Tetragonal Hg2In from first principles

The starting structure is that of Hg2Cd (I4/mmm), with Cd replaced by In.

Method
PBEsol: plane-wave DFT (Quantum ESPRESSO), gave the structure
PET-OMat-S: machine-learned potential, relaxed for itself

Computing times, on virtual CPUs of a shared server
Method | k-points | One run
PBEsol (Quantum ESPRESSO) | 11×11×11 | 60 s on 4 CPUs
PET-OMat-S | n/a | under 1 s on 1 CPU
One run is the wall time to compute the 3-atom cell from scratch, at fixed geometry with those k-points, plus any analysis of its bands, orbitals and charges, which differs between methods.

The density of states is a broadened average over interpolated bands, and can be 20% or more from the value at the Fermi level itself. The Fermi velocity is from interpolated bands, which at times puts it 10 to 20% too low.

Structure
data_Hg2In
_symmetry_space_group_name_H-M 'I4/mmm'
_symmetry_Int_Tables_number 139
_cell_length_a 3.671
_cell_length_b 3.671
_cell_length_c 10.719
_cell_angle_alpha 90
_cell_angle_beta 90
_cell_angle_gamma 90
loop_
_atom_site_label
_atom_site_fract_x
_atom_site_fract_y
_atom_site_fract_z
In1 0 0 0
Hg1 0 0 0.3317

Stability
At 0 K, PBEsol in the program VASP finds no imaginary vibration at the zone centre, though PET-OMat-S finds almost no stiffness against one strain.

Properties
Property | PBEsol | PET-OMat-S
Formation energy (eV/atom) | −0.025 | −0.013
Volume per atom (Å³) | 24.08 | 26.85
Density of states at E_F (states/eV per atom) | 0.35 | n/a
Highest phonon at Γ (cm⁻¹) | n/a | 61
Mean Fermi velocity (10⁵ m/s) | 13.0 | n/a

It has no band gap in PBEsol.